Relaxed structures: B3N2As

One point defect at a time was put into B3N2As: B vacancy (next to 4 N); N interstitial. The perfect cell has 30 atoms. Its lattice was held, and the atoms relaxed.

A neutral B vacancy (next to 4 N) in B3N2As (I-4m2), 30-atom cell, relaxed in r2SCAN (VASP):
{"group": "I-4", "cell": {"a": 6.363, "c": 12.147}, "sites": [["As", "2d", 0, 0.5, 0.75], ["As", "8g", 0.0947, 0.1969, 0.2453], ["B", "4e", 0, 0, 0.3646], ["B", "8g", 0.0908, 0.7015, 0.8685], ["B", "8g", 0.0963, 0.7004, 0.5019], ["B", "8g", 0.1094, 0.7078, 0.1312], ["N", "4f", 0, 0.5, 0.069], ["N", "8g", 0.1067, 0.1955, 0.5691], ["N", "8g", 0.1187, 0.2368, 0.9229]]}

A neutral B vacancy (next to 4 N) in B3N2As (I-4m2), 30-atom cell, relaxed in PBEsol (Quantum ESPRESSO):
{"group": "I-4", "cell": {"a": 6.339, "c": 12.141}, "sites": [["As", "2d", 0, 0.5, 0.75], ["As", "8g", 0.0954, 0.1974, 0.2455], ["B", "4e", 0, 0, 0.3655], ["B", "8g", 0.0921, 0.7013, 0.8698], ["B", "8g", 0.0954, 0.7004, 0.5017], ["B", "8g", 0.1085, 0.7077, 0.13], ["N", "4f", 0, 0.5, 0.0689], ["N", "8g", 0.107, 0.1952, 0.5688], ["N", "8g", 0.1181, 0.2368, 0.9232]]}

A neutral N interstitial in B3N2As (I-4m2), 30-atom cell, relaxed in r2SCAN (VASP):
31
Lattice="5.6909 -2.8454 0 -2.8454 -5.6909 0 4.2681 1.4227 -6.0735" pbc="T T T"
B 7.09 -4.28 -6.052
B 4.2 -1.411 -6.052
N 2.883 -4.257 -5.308
N 8.407 -1.433 -5.308
N 5.705 -4.206 -5.166
N 5.585 -1.485 -5.166
N 2.8 -1.423 -5.225
B 2.853 -5.654 -4.483
B 5.591 -5.728 -4.483
B 2.82 -2.824 -4.403
B 2.779 -0.021 -4.403
B 5.645 -2.845 -4.283
As 1.446 -5.633 -3.169
As 1.308 -2.903 -3.169
As 4.222 -5.691 -3.077
As 7.106 -2.889 -2.965
As 4.184 -2.802 -2.965
B 4.321 -7.099 -1.674
B 1.377 -4.268 -1.725
B 4.124 -4.283 -1.674
B 1.119 -1.564 -1.718
B 4.48 -1.282 -1.718
N 0.421 -6.61 -0.987
N 2.332 -1.927 -0.987
N 2.929 -7.101 -0.858
N 2.744 -4.392 -0.861
N 0.01 -4.145 -0.861
N -0.176 -1.435 -0.858
B 5.645 -2.845 -0.056
B 0.117 -5.528 -0.048
B 2.637 -3.008 -0.048

A neutral N interstitial in B3N2As (I-4m2), 30-atom cell, relaxed in PBEsol (Quantum ESPRESSO):
31
Lattice="5.6696 -2.8348 0 -2.8348 -5.6696 0 4.2522 1.4174 -6.0706" pbc="T T T"
B 7.062 -4.272 -6.048
B 4.186 -1.398 -6.048
N 2.878 -4.239 -5.311
N 8.369 -1.43 -5.311
N 5.682 -4.194 -5.165
N 5.566 -1.476 -5.165
N 2.789 -1.417 -5.222
B 5.562 -5.707 -4.506
B 2.851 -5.632 -4.506
B 2.811 -2.815 -4.42
B 2.767 -0.02 -4.42
B 5.624 -2.835 -4.292
As 1.448 -5.613 -3.165
As 1.295 -2.891 -3.165
As 4.206 -5.67 -3.064
As 7.086 -2.876 -2.952
As 4.162 -2.793 -2.952
B 4.313 -7.07 -1.654
B 1.372 -4.252 -1.712
B 4.1 -4.269 -1.654
B 1.101 -1.558 -1.713
B 4.477 -1.277 -1.713
N 0.418 -6.581 -0.996
N 2.325 -1.923 -0.996
N 2.73 -4.382 -0.855
N 0.014 -4.123 -0.855
N 2.925 -7.077 -0.849
N -0.182 -1.427 -0.849
B 5.624 -2.835 -0.055
B 0.113 -5.501 -0.048
B 2.63 -3.003 -0.048
